Crystal record: NbMn2Ni (R-3m)

The starting structure is that of VCo2Ni (R-3m), with Co replaced by Mn, and V replaced by Nb.

Method
VASP relaxed the atoms and the lattice in PBE, with PBE PAW potentials (Mn_pv, Ni_pv, Nb_pv), a 520 eV cutoff, Gaussian smearing of 0.1 eV and 6×6×6 k-points along the computed cell's own vectors. The spins are collinear and spin–orbit coupling is left out, so no moment has an orbital part. An atom's moment is the part within a sphere round it, so the atoms' moments needn't add up to the cell's. In a test, such moments on V to Ni lay typically 0.2 to 0.4 μB from measured ordered moments. In a test, a search of spin orders like the one below ended with antiparallel spins for three in four known antiferromagnets, and with parallel ones for seven in eight ferromagnets.

Computing times, on virtual CPUs of a shared server
Method | k-points | Work | Runs | Total CPU time
PBE (VASP) | 6×6×6 | 1 cell of 12 atoms, relaxed | 6 | 8 h
A total includes any relaxation, mostly from another method's geometry, and further runs for band edges, spin states, other properties or references, whose cells and meshes can differ.

The PBE formation energy is against the pure elements, each relaxed by the same method, and has no fitted corrections. In a test on known compounds, such values lay typically 0.05 eV per atom from measured enthalpies, and over 0.18 in one case of ten.

Results
Property | Method and value
Net spin moment of the 12-atom cell | PBE gives 11.86 μB
Formation energy | PBE gives 0.038 eV/atom
Volume | PBE gives 13.11 Å³ per atom

In PBE the state given has antiparallel spins that don't cancel, and no gap or one of under 0.1 eV. Its spins started with sizes of 4 μB on Mn and 1.5 μB on Ni. The crystal was first relaxed from a start with parallel spins, and two other patterns of signs were then tried at that geometry. The first state is the one given. The nearest other had antiparallel spins that cancel, and lay 23 meV per atom of Mn above it. An order that wasn't tried may lie lower. The relaxation kept the symmetry of the atoms and their starting spins. Any distortions of under 0.02 Å were then averaged out.

As the formation energy is positive, the crystal is unstable against its elements in this method.

Structure
The crystal is trigonal (R-3m). Its 12-atom cell in JSON:
{"lattice_angstrom": [[5.2866, 0.0, 0.0], [-2.6433, -4.5783, 0.0], [0.0, 3.0522, -6.4991]], "species": ["Mn", "Mn", "Mn", "Mn", "Mn", "Mn", "Ni", "Ni", "Ni", "Nb", "Nb", "Nb"], "fractional": [[0.2846, 0.0412, 0.3258], [0.2846, 0.5692, 0.3258], [0.7566, 0.0412, 0.3258], [0.7154, 0.9588, 0.6742], [0.7154, 0.4308, 0.6742], [0.2434, 0.9588, 0.6742], [0.5, 0.0, 0.0], [0.0, 0.5, 0.0], [0.5, 0.5, 0.0], [0.0, 0.0, 0.0], [0.2206, 0.4412, 0.6618], [0.7794, 0.5588, 0.3382]]}

Spin moments in μB, in the same order of atoms:
PBE: 2.03 2.03 2.03 2.03 2.03 2.03 0.24 0.24 0.24 −0.42 −0.46 −0.46